Cu4InGa3O8 (P2/m)

The starting structure is that of CuGaO2 (P6_3/mmc), with 1/4 of the Ga replaced by In in one ordered arrangement.

How was it computed?
Structure relaxed by r2SCAN in our DFT code. Relaxed separately: PBEsol (our DFT code) and the machine-learned potential SevenNet-0.

Computing times, on virtual CPUs of a shared Intel Xeon (Granite Rapids) server
Method | k-points | One run
r2SCAN (our DFT code) | 5×9×2 | 51 s on 4 CPUs
r2SCAN (VASP) | 5×9×2 | not given
PBEsol (our DFT code) | 5×9×2 | 84 s on 2 CPUs
mBJ (VASP) | 5×9×2 | not given
HSE06 (our DFT code) | 3×5×1 | 5.2 min on 1 CPU
SevenNet-0 | n/a | under 1 s on 1 CPU
One run is the wall time to compute the 16-atom cell from scratch, at fixed geometry with those k-points, plus any analysis of its bands, orbitals and charges, which differs between methods.

Where are the atoms?
The crystal is monoclinic (P2/m). Its primitive cell in POSCAR format:
Cu4InGa3O8
1.0
-5.3055 0 -0.0119
0 -3.0441 0
0.0261 0 11.4671
O Cu Ga In
8 4 3 1
Direct
0.6909 0 0.4055
0.8334 0.5 0.9141
0.6677 0 0.0845
0.8528 0.5 0.5918
0.1472 0.5 0.4082
0.3323 0 0.9155
0.1666 0.5 0.0859
0.3091 0 0.5945
0.8478 0.5 0.7529
0.6849 0 0.245
0.3151 0 0.755
0.1522 0.5 0.2471
0 0 0
0 0 0.5
0.5 0.5 0
0.5 0.5 0.5

In has 6 O at 2.13 to 2.14 Å; Ga has 6 O at 1.96 to 2.03 Å.

What does the calculation predict?
Formation energy (eV/atom): r2SCAN gives −1.433, PBEsol gives −1.293, SevenNet-0 gives −1.288
Bulk modulus (GPa): PBEsol gives 157, SevenNet-0 gives 141
Shear modulus (GPa): PBEsol gives 53, SevenNet-0 gives 39

What is known of its stability?
At 0 K, PBEsol finds no imaginary vibration at the zone centre.